Relaxed structures: LaOs3Si2

A uniaxial stress strained LaOs3Si2 along [11-20]. Positive strain is tensile. Indices refer to the conventional cell of the ordered crystal (P6/mmm). The atoms and the rest of the lattice relaxed, so that the only stress is the imposed one.

LaOs3Si2 (P6/mmm), -1% uniaxial strain along [11-20], relaxed in PBEsol (VASP):
{"group": "Cmmm", "cell": {"a": 5.484, "b": 9.643, "c": 3.761}, "sites": [["La", "2a", 0, 0, 0], ["Os", "2c", 0, 0.5, 0.5], ["Os", "4f", 0.25, 0.25, 0.5], ["Si", "4i", 0, 0.3336, 0]]}

LaOs3Si2 (P6/mmm), +1% uniaxial strain along [11-20], relaxed in PBEsol (VASP):
{"group": "Cmmm", "cell": {"a": 5.595, "b": 9.558, "c": 3.739}, "sites": [["La", "2a", 0, 0, 0], ["Os", "2c", 0, 0.5, 0.5], ["Os", "4f", 0.25, 0.25, 0.5], ["Si", "4i", 0, 0.3331, 0]]}

LaOs3Si2 (P6/mmm), +2% uniaxial strain along [11-20], relaxed in PBEsol (VASP):
{"group": "Cmmm", "cell": {"a": 5.651, "b": 9.534, "c": 3.723}, "sites": [["La", "2a", 0, 0, 0], ["Os", "2c", 0, 0.5, 0.5], ["Os", "4f", 0.25, 0.25, 0.5], ["Si", "4i", 0, 0.3329, 0]]}

LaOs3Si2 (P6/mmm), +2% uniaxial strain along [11-20], other dimensions held, relaxed in PBEsol (VASP):
{"group": "Cmmm", "cell": {"a": 5.651, "b": 9.595, "c": 3.752}, "sites": [["La", "2a", 0, 0, 0], ["Os", "2c", 0, 0.5, 0.5], ["Os", "4f", 0.25, 0.25, 0.5], ["Si", "4i", 0, 0.3331, 0]]}
